Ba3Hf3Al2N2 (P-4m2)

The starting structure is that of La3AlN (Pm-3m), with La replaced by equal parts of Ba and Hf in one ordered arrangement.

How was it computed?
The geometry is from PBE (VASP, 520 eV cutoff) under symmetry constraints. Single-point runs followed with r2SCAN+rVV10 (VASP).

Computing times, on virtual CPUs of a shared server
Method | k-points | One run
PBE (VASP) | 7×7×3 | 4.3 min on 1 CPU
r2SCAN+rVV10 (VASP) | 7×7×3 | 14 min on 1 CPU
One run is the wall time to compute the 10-atom cell from scratch, at fixed geometry with those k-points, plus any analysis of its bands, orbitals and charges, which differs between methods.

A machine-learned potential finds that this structure, once disturbed, distorts and gains at least 226 meV per atom. The density of states is a broadened average over interpolated bands, and can be 20% or more from the value at the Fermi level itself.

What does the calculation predict?
Formation energy (eV/atom): PBE gives −0.200
Volume per atom (Å³): PBE gives 23.79
Density of states at E_F (states/eV per atom): PBE gives 0.68, r2SCAN+rVV10 gives 0.62

It has no band gap in PBE, and the states at the Fermi level are mainly Hf d. In GPAW, PBE gives a formation energy of −0.146 eV/atom. The machine-learned potential SevenNet-l3i5 has no result, as it relaxes the crystal to another structure.

Where are the atoms?
data_Ba3Hf3Al2N2
_symmetry_space_group_name_H-M 'P-4m2'
_symmetry_Int_Tables_number 115
_cell_length_a 4.814
_cell_length_b 4.814
_cell_length_c 10.266
_cell_angle_alpha 90
_cell_angle_beta 90
_cell_angle_gamma 90
loop_
_atom_site_label
_atom_site_fract_x
_atom_site_fract_y
_atom_site_fract_z
N1 0.5 0.5 0.2981
Al1 0 0 0
Al2 0 0 0.5
Ba1 0 0.5 0.2255
Ba2 0.5 0.5 0
Hf1 0.5 0 0.3037
Hf2 0.5 0.5 0.5